Relaxed structures: Ba2ZrSnO6

In Ba2ZrSnO6, one Sn atom in 4 was replaced by Ga, Pb or Bi. All runs used one cell of 40 atoms, in which the atoms and the lattice relaxed.

Ba2ZrSnO6 (Fm-3m), relaxed in SOGGA (VASP):
{"group": "Fm-3m", "cell": {"a": 8.283}, "sites": [["Ba", "8c", 0.25, 0.25, 0.25], ["O", "24e", 0, 0, 0.2493], ["Sn", "4a", 0, 0, 0], ["Zr", "4b", 0, 0, 0.5]]}

Ba2ZrSnO6 (Fm-3m), relaxed in r2SCAN+rVV10 (our DFT code):
{"group": "Fm-3m", "cell": {"a": 8.307}, "sites": [["Ba", "8c", 0.25, 0.25, 0.25], ["O", "24e", 0, 0, 0.2485], ["Sn", "4a", 0, 0, 0], ["Zr", "4b", 0, 0, 0.5]]}

Ba2ZrSnO6 (Fm-3m), relaxed in r2SCAN0 (our DFT code):
{"group": "Fm-3m", "cell": {"a": 8.279}, "sites": [["Ba", "8c", 0.25, 0.25, 0.25], ["O", "24e", 0, 0, 0.2482], ["Sn", "4a", 0, 0, 0], ["Zr", "4b", 0, 0, 0.5]]}

Ga substituting for Sn in Ba2ZrSnO6 (Fm-3m), 1 in 4, spin-polarized, relaxed in r2SCAN (our DFT code):
{"group": "Pm-3m", "cell": {"a": 8.305}, "sites": [["Ba", "8g", 0.2459, 0.2459, 0.2459], ["Ga", "1a", 0, 0, 0], ["O", "6e", 0, 0, 0.246], ["O", "6f", 0.248, 0.5, 0.5], ["O", "12h", 0, 0.2515, 0.5], ["Sn", "3c", 0, 0.5, 0.5], ["Zr", "1b", 0.5, 0.5, 0.5], ["Zr", "3d", 0, 0, 0.5]]}

Ga substituting for Sn in Ba2ZrSnO6 (Fm-3m), 1 in 4, spin-polarized, relaxed in PBEsol (our DFT code):
{"group": "Pm-3m", "cell": {"a": 8.269}, "sites": [["Ba", "8g", 0.2457, 0.2457, 0.2457], ["Ga", "1a", 0, 0, 0], ["O", "6e", 0, 0, 0.2463], ["O", "6f", 0.2487, 0.5, 0.5], ["O", "12h", 0, 0.2508, 0.5], ["Sn", "3c", 0, 0.5, 0.5], ["Zr", "1b", 0.5, 0.5, 0.5], ["Zr", "3d", 0, 0, 0.5]]}

Ga substituting for Sn in Ba2ZrSnO6 (Fm-3m), 1 in 4, spin-polarized, relaxed in SOGGA (VASP):
{"group": "Pm-3m", "cell": {"a": 8.255}, "sites": [["Ba", "8g", 0.2457, 0.2457, 0.2457], ["Ga", "1a", 0, 0, 0], ["O", "6e", 0, 0, 0.2462], ["O", "6f", 0.2487, 0.5, 0.5], ["O", "12h", 0, 0.2507, 0.5], ["Sn", "3c", 0, 0.5, 0.5], ["Zr", "1b", 0.5, 0.5, 0.5], ["Zr", "3d", 0, 0, 0.5]]}

Ga substituting for Sn in Ba2ZrSnO6 (Fm-3m), 1 in 4, spin-polarized, relaxed in r2SCAN+rVV10 (our DFT code):
{"group": "Pm-3m", "cell": {"a": 8.28}, "sites": [["Ba", "8g", 0.246, 0.246, 0.246], ["Ga", "1a", 0, 0, 0], ["O", "6e", 0, 0, 0.2458], ["O", "6f", 0.248, 0.5, 0.5], ["O", "12h", 0, 0.2515, 0.5], ["Sn", "3c", 0, 0.5, 0.5], ["Zr", "1b", 0.5, 0.5, 0.5], ["Zr", "3d", 0, 0, 0.5]]}

Pb substituting for Sn in Ba2ZrSnO6 (Fm-3m), 1 in 4, relaxed in r2SCAN (our DFT code):
{"group": "Pm-3m", "cell": {"a": 8.37}, "sites": [["Ba", "8g", 0.2512, 0.2512, 0.2512], ["O", "6e", 0, 0, 0.2549], ["O", "6f", 0.249, 0.5, 0.5], ["O", "12h", 0, 0.252, 0.5], ["Pb", "1a", 0, 0, 0], ["Sn", "3c", 0, 0.5, 0.5], ["Zr", "1b", 0.5, 0.5, 0.5], ["Zr", "3d", 0, 0, 0.5]]}

Pb substituting for Sn in Ba2ZrSnO6 (Fm-3m), 1 in 4, relaxed in PBEsol (our DFT code):
{"group": "Pm-3m", "cell": {"a": 8.334}, "sites": [["Ba", "8g", 0.2512, 0.2512, 0.2512], ["O", "6e", 0, 0, 0.2554], ["O", "6f", 0.2497, 0.5, 0.5], ["O", "12h", 0, 0.2513, 0.5], ["Pb", "1a", 0, 0, 0], ["Sn", "3c", 0, 0.5, 0.5], ["Zr", "1b", 0.5, 0.5, 0.5], ["Zr", "3d", 0, 0, 0.5]]}

Pb substituting for Sn in Ba2ZrSnO6 (Fm-3m), 1 in 4, relaxed in SOGGA (VASP):
{"group": "Pm-3m", "cell": {"a": 8.32}, "sites": [["Ba", "8g", 0.2512, 0.2512, 0.2512], ["O", "6e", 0, 0, 0.2553], ["O", "6f", 0.2497, 0.5, 0.5], ["O", "12h", 0, 0.2512, 0.5], ["Pb", "1a", 0, 0, 0], ["Sn", "3c", 0, 0.5, 0.5], ["Zr", "1b", 0.5, 0.5, 0.5], ["Zr", "3d", 0, 0, 0.5]]}

Pb substituting for Sn in Ba2ZrSnO6 (Fm-3m), 1 in 4, relaxed in r2SCAN+rVV10 (our DFT code):
{"group": "Pm-3m", "cell": {"a": 8.344}, "sites": [["Ba", "8g", 0.2511, 0.2511, 0.2511], ["O", "6e", 0, 0, 0.2548], ["O", "6f", 0.249, 0.5, 0.5], ["O", "12h", 0, 0.2521, 0.5], ["Pb", "1a", 0, 0, 0], ["Sn", "3c", 0, 0.5, 0.5], ["Zr", "1b", 0.5, 0.5, 0.5], ["Zr", "3d", 0, 0, 0.5]]}

Pb substituting for Sn in Ba2ZrSnO6 (Fm-3m), 1 in 4, relaxed in r2SCAN0 (our DFT code):
{"group": "Pm-3m", "cell": {"a": 8.314}, "sites": [["Ba", "8g", 0.2511, 0.2511, 0.2511], ["O", "6e", 0, 0, 0.2541], ["O", "6f", 0.2487, 0.5, 0.5], ["O", "12h", 0, 0.2524, 0.5], ["Pb", "1a", 0, 0, 0], ["Sn", "3c", 0, 0.5, 0.5], ["Zr", "1b", 0.5, 0.5, 0.5], ["Zr", "3d", 0, 0, 0.5]]}

Pb substituting for Sn in Ba2ZrSnO6 (Fm-3m), 1 in 4, relaxed in HSE06 (our DFT code):
{"group": "Pm-3m", "cell": {"a": 8.344}, "sites": [["Ba", "8g", 0.2512, 0.2512, 0.2512], ["O", "6e", 0, 0, 0.2546], ["O", "6f", 0.2492, 0.5, 0.5], ["O", "12h", 0, 0.2519, 0.5], ["Pb", "1a", 0, 0, 0], ["Sn", "3c", 0, 0.5, 0.5], ["Zr", "1b", 0.5, 0.5, 0.5], ["Zr", "3d", 0, 0, 0.5]]}

Bi substituting for Sn in Ba2ZrSnO6 (Fm-3m), 1 in 4, spin-polarized, relaxed in r2SCAN (our DFT code):
{"group": "Pm-3m", "cell": {"a": 8.398}, "sites": [["Ba", "8g", 0.2522, 0.2522, 0.2522], ["Bi", "1a", 0, 0, 0], ["O", "6e", 0, 0, 0.2584], ["O", "6f", 0.2494, 0.5, 0.5], ["O", "12h", 0, 0.2525, 0.5], ["Sn", "3c", 0, 0.5, 0.5], ["Zr", "1b", 0.5, 0.5, 0.5], ["Zr", "3d", 0, 0, 0.5]]}

Bi substituting for Sn in Ba2ZrSnO6 (Fm-3m), 1 in 4, spin-polarized, relaxed in PBEsol (our DFT code):
{"group": "Pm-3m", "cell": {"a": 8.362}, "sites": [["Ba", "8g", 0.2522, 0.2522, 0.2522], ["Bi", "1a", 0, 0, 0], ["O", "6e", 0, 0, 0.2587], ["O", "6f", 0.2501, 0.5, 0.5], ["O", "12h", 0, 0.2517, 0.5], ["Sn", "3c", 0, 0.5, 0.5], ["Zr", "1b", 0.5, 0.5, 0.5], ["Zr", "3d", 0, 0, 0.5]]}

Bi substituting for Sn in Ba2ZrSnO6 (Fm-3m), 1 in 4, spin-polarized, relaxed in SOGGA (VASP):
{"group": "Pm-3m", "cell": {"a": 8.348}, "sites": [["Ba", "8g", 0.2521, 0.2521, 0.2521], ["Bi", "1a", 0, 0, 0], ["O", "6e", 0, 0, 0.2586], ["O", "6f", 0.2501, 0.5, 0.5], ["O", "12h", 0, 0.2516, 0.5], ["Sn", "3c", 0, 0.5, 0.5], ["Zr", "1b", 0.5, 0.5, 0.5], ["Zr", "3d", 0, 0, 0.5]]}

Bi substituting for Sn in Ba2ZrSnO6 (Fm-3m), 1 in 4, spin-polarized, relaxed in r2SCAN+rVV10 (our DFT code):
{"group": "Pm-3m", "cell": {"a": 8.372}, "sites": [["Ba", "8g", 0.2521, 0.2521, 0.2521], ["Bi", "1a", 0, 0, 0], ["O", "6e", 0, 0, 0.2582], ["O", "6f", 0.2493, 0.5, 0.5], ["O", "12h", 0, 0.2525, 0.5], ["Sn", "3c", 0, 0.5, 0.5], ["Zr", "1b", 0.5, 0.5, 0.5], ["Zr", "3d", 0, 0, 0.5]]}
